LiSbS (P21/m)

The starting structure is a calculated one from the Alexandria database (agm003195725).

Structure relaxed by r2SCAN in the program VASP. Relaxed separately: PBEsol (VASP) and the machine-learned potential MACE-MPA-0.

Computing times, on virtual CPUs of a shared Intel Xeon server
Method | k-points | One run
r2SCAN (VASP) | 5×5×3 | not given
r2SCAN (GPAW) | 5×5×3 | 93 s on 2 CPUs
PBEsol (VASP) | 5×5×3 | not given
rSCAN (GPAW) | 5×5×3 | 1.7 min on 2 CPUs
TASK (GPAW) | 5×5×3 | 1.8 min on 2 CPUs
HSE06 (VASP) | 3×3×2 | not given
HSE12s (VASP) | 3×3×2 | not given
MACE-MPA-0 | n/a | under 1 s on 1 CPU
One run is the wall time to compute the 6-atom cell from scratch, at fixed geometry with those k-points, plus any analysis of its bands, orbitals and charges, which differs between methods.

The formation energy's elemental references include the S8 molecule.

data_LiSbS
_symmetry_space_group_name_H-M 'P21/m'
_symmetry_Int_Tables_number 11
_cell_length_a 4.513
_cell_length_b 4.394
_cell_length_c 7.103
_cell_angle_alpha 90
_cell_angle_beta 90.9
_cell_angle_gamma 90
loop_
_atom_site_label
_atom_site_fract_x
_atom_site_fract_y
_atom_site_fract_z
Li1 0.2494 0.75 0.0042
S1 0.2471 0.25 0.8497
Sb1 0.2139 0.25 0.5067

Li has 4 S at 2.46 to 2.48 Å.

At 0 K, PBEsol finds no imaginary vibration at the zone centre.

Property | r2SCAN | PBEsol | MACE-MPA-0
Formation energy (eV/atom) | −0.854 | −0.729 | −0.727
Volume per atom (Å³) | 23.47 | 22.67 | 24.62
Bulk modulus (GPa) | n/a | 31 | 23
Shear modulus (GPa) | n/a | 21 | 11
Debye temperature from elasticity (K) | n/a | 271 | 200
Highest TO phonon at Γ (cm⁻¹) | n/a | 399 | 342

It has no band gap in r2SCAN.